Relaxed structures: SiO2

In SiO2, every Si atom was replaced by C, Ge or Sn. Each began in the structure of SiO2, and the atoms and the lattice relaxed within its symmetry.

SiO2 (P1), relaxed in HISS (our DFT code):
12
Lattice="4.9016 0.0227 -0.2943 -1.5337 6.9062 0.2213 -1.1436 -3.5323 6.0221" pbc="T T T"
Si 4.703 0.077 -0.199
O 1.936 5.956 0.102
O 4.263 1.475 0.451
O 0.196 3.956 0.553
O 1.091 -0.482 0.892
Si 0.778 5.386 1.053
Si -0.304 2.781 1.56
O 3.309 3.312 2.061
O 1.427 5.086 2.509
O 0.887 2.545 2.626
Si 2.027 3.642 2.954
O 2.41 3.65 4.501

SiO2 (P1), relaxed in vdW-DF-cx (SIESTA):
12
Lattice="4.8835 0.0014 -0.3427 -1.5614 6.9111 0.2038 -1.1836 -3.5542 6.0162" pbc="T T T"
Si 4.682 0.034 -0.231
O 1.885 5.866 -0.047
O 4.075 1.427 0.383
O 0.185 3.922 0.439
O 1.086 -0.444 1.01
Si 0.736 5.374 1.019
Si -0.341 2.773 1.511
O 3.264 3.41 1.941
O 1.352 5.118 2.536
O 0.856 2.464 2.611
Si 1.985 3.634 2.915
O 2.491 3.607 4.463

CO2 (C2), relaxed in PBEsol (our DFT code):
{"group": "C2", "cell": {"a": 6.053, "b": 9.97, "c": 4.0, "beta": 114.28}, "sites": [["C", "2a", 0, 0.9907, 0], ["C", "2b", 0, 0.1412, 0.5], ["C", "4c", 0.1306, 0.3436, 0.8116], ["O", "2a", 0, 0.299, 0], ["O", "2b", 0, 0.4198, 0.5], ["O", "4c", 0.1116, 0.0644, 0.317], ["O", "4c", 0.1754, 0.9138, 0.9427], ["O", "4c", 0.2013, 0.2206, 0.7135]]}

CO2 (C2), relaxed in HISS (our DFT code):
{"group": "C2", "cell": {"a": 6.011, "b": 9.872, "c": 3.968, "beta": 114.23}, "sites": [["C", "2a", 0, 0.1693, 0], ["C", "2b", 0, 0.0187, 0.5], ["C", "4c", 0.1304, 0.372, 0.3111], ["O", "2a", 0, 0.447, 0], ["O", "2b", 0, 0.3301, 0.5], ["O", "4c", 0.1082, 0.0931, 0.8152], ["O", "4c", 0.175, 0.942, 0.4474], ["O", "4c", 0.1985, 0.2492, 0.2133]]}

GeO2 (P1), relaxed in HISS (our DFT code):
12
Lattice="5.1694 0.0173 -0.3268 -1.629 7.2847 0.2111 -1.222 -3.7461 6.3371" pbc="T T T"
Ge 4.963 0.053 -0.213
O 2.028 6.214 -0.006
O 4.352 1.522 0.447
O 0.231 4.141 0.5
O 1.155 -0.469 1.042
Ge 0.809 5.675 1.087
Ge -0.337 2.921 1.606
O 3.466 3.617 2.055
O 1.452 5.385 2.678
O 0.92 2.623 2.768
Ge 2.125 3.832 3.094
O 2.667 3.801 4.718

SnO2 (P1), relaxed in HISS (our DFT code):
12
Lattice="5.804 0.0303 -0.3452 -1.8118 8.1518 0.2518 -1.3553 -4.1779 7.0925" pbc="T T T"
Sn 5.575 0.081 -0.224
O 2.295 7.011 0.063
O 4.951 1.725 0.523
O 0.255 4.665 0.641
O 1.3 -0.527 1.113
Sn 0.926 6.373 1.234
Sn -0.368 3.268 1.82
O 3.906 3.994 2.36
O 1.671 5.996 2.973
O 1.045 2.981 3.099
Sn 2.406 4.287 3.491
O 2.97 4.27 5.307
